Relaxed structures: Hf2ZrMoC4

Films of Hf2ZrMoC4 with (010) faces were cut to different thicknesses. Each has the bulk's composition, and bare surfaces. Indices refer to the conventional cell of the ordered crystal (C2/m). On the hexagonal axes of the simpler crystal in which Zr and Mo aren't told apart, (010) is of the type {11-20}. The in-plane lattice was held at the bulk's, and all atoms relaxed.

The (010) surface of Hf2ZrMoC4 (C2/m), 4.9 Å film, relaxed in PBE (Quantum ESPRESSO):
24
Lattice="5.6035 -0.0005 0 -1.8724 10.5992 0 0 0 16.2385" pbc="T T F"
C 4.436 1.169 6.436
C -0.705 9.429 6.436
Hf 1.018 2.67 6.599
C 2.742 4.005 6.597
Zr -0.936 5.3 6.572
C 0.989 6.593 6.597
Hf 2.713 7.929 6.599
Mo 2.802 0 6.795
Zr 0 0 8.119
C 1.868 1.353 8.119
Hf 3.767 2.661 8.119
C 0.049 3.98 8.119
Mo 1.866 5.299 8.119
C 3.682 6.618 8.119
Hf -0.035 7.938 8.119
C 1.863 9.246 8.119
Mo 2.802 0 9.443
Hf 1.018 2.67 9.639
C 2.742 4.005 9.641
C 0.989 6.593 9.641
Hf 2.713 7.929 9.639
Zr -0.936 5.3 9.667
C 4.436 1.169 9.802
C -0.705 9.429 9.802

The (010) surface of Hf2ZrMoC4 (C2/m), 6.5 Å film, relaxed in PBE (Quantum ESPRESSO):
32
Lattice="5.6035 -0.0005 0 -1.8724 10.5992 0 0 0 17.8577" pbc="T T F"
C 4.426 1.135 6.543
Zr -0.936 5.3 6.506
C -0.695 9.463 6.543
Hf 0.977 2.625 6.594
C 2.72 3.994 6.559
C 1.011 6.604 6.559
Hf 2.754 7.973 6.594
Mo 2.802 0 6.992
Mo 1.866 5.299 7.864
C 0.024 3.981 7.964
C 3.707 6.618 7.964
Zr 0 0 8.134
C 1.842 1.372 8.135
Hf 3.739 2.663 8.054
Hf -0.008 7.936 8.054
C 1.889 9.227 8.135
C 2.825 3.928 9.722
Zr -0.936 5.3 9.724
C 0.906 6.671 9.722
Hf 0.928 2.636 9.803
Hf 2.803 7.962 9.803
C 4.643 1.318 9.893
C -0.912 9.28 9.893
Mo 2.802 0 9.994
Mo 1.866 5.299 10.866
C 1.947 1.305 11.299
Hf 3.691 2.674 11.264
C 0.241 4.164 11.315
C 3.49 6.435 11.315
Hf 0.041 7.925 11.264
C 1.784 9.294 11.299
Zr 0 0 11.352

The (010) surface of Hf2ZrMoC4 (C2/m), 8.1 Å film, relaxed in PBE (Quantum ESPRESSO):
40
Lattice="5.6035 -0.0005 0 -1.8724 10.5992 0 0 0 19.477" pbc="T T F"
C 4.42 1.158 6.465
Zr -0.936 5.3 6.544
C -0.689 9.44 6.465
Hf 1 2.614 6.609
C 2.722 4.006 6.589
C 1.009 6.593 6.589
Hf 2.731 7.985 6.609
Mo 2.802 0 6.896
Mo 1.866 5.299 7.887
C 0.038 3.98 8.001
C 3.693 6.619 8.001
Zr 0 0 8.106
C 1.882 1.329 8.135
Hf 3.75 2.666 8.101
Hf -0.019 7.932 8.101
C 1.849 9.27 8.135
Mo 2.802 0 9.738
C 4.643 1.312 9.738
Hf 0.944 2.697 9.738
C 2.79 3.983 9.738
Zr -0.936 5.3 9.738
C 0.941 6.615 9.738
Hf 2.788 7.902 9.738
C -0.912 9.287 9.738
C 1.882 1.329 11.342
C 1.849 9.27 11.342
Zr 0 0 11.371
Hf 3.75 2.666 11.376
Hf -0.019 7.932 11.376
C 0.038 3.98 11.476
C 3.693 6.619 11.476
Mo 1.866 5.299 11.59
Mo 2.802 0 12.581
Hf 1 2.614 12.868
C 2.722 4.006 12.888
Zr -0.936 5.3 12.933
C 1.009 6.593 12.888
Hf 2.731 7.985 12.868
C 4.42 1.158 13.012
C -0.689 9.44 13.012
